Relaxed structures: PtSnV2Se8

In PtSnV2Se8, every V atom was replaced by Nb or Ta. Each began in the structure of PtSnV2Se8, and the atoms and the lattice relaxed within its symmetry.

PtSnNb2Se8 (P3m1), held on the lattice of PtSnV2Se8, relaxed in rev-vdW-DF2 (VASP):
{"group": "P3m1", "cell": {"a": 3.647, "c": 23.004}, "sites": [["Nb", "1a", 0, 0, 0.2477], ["Nb", "1a", 0, 0, 0.9933], ["Pt", "1a", 0, 0, 0.7532], ["Se", "1b", "1/3", "2/3", 0.0624], ["Se", "1b", "1/3", "2/3", 0.3167], ["Se", "1b", "1/3", "2/3", 0.5783], ["Se", "1b", "1/3", "2/3", 0.8121], ["Se", "1c", "2/3", "1/3", 0.1787], ["Se", "1c", "2/3", "1/3", 0.4334], ["Se", "1c", "2/3", "1/3", 0.6941], ["Se", "1c", "2/3", "1/3", 0.9243], ["Sn", "1a", 0, 0, 0.5057]]}
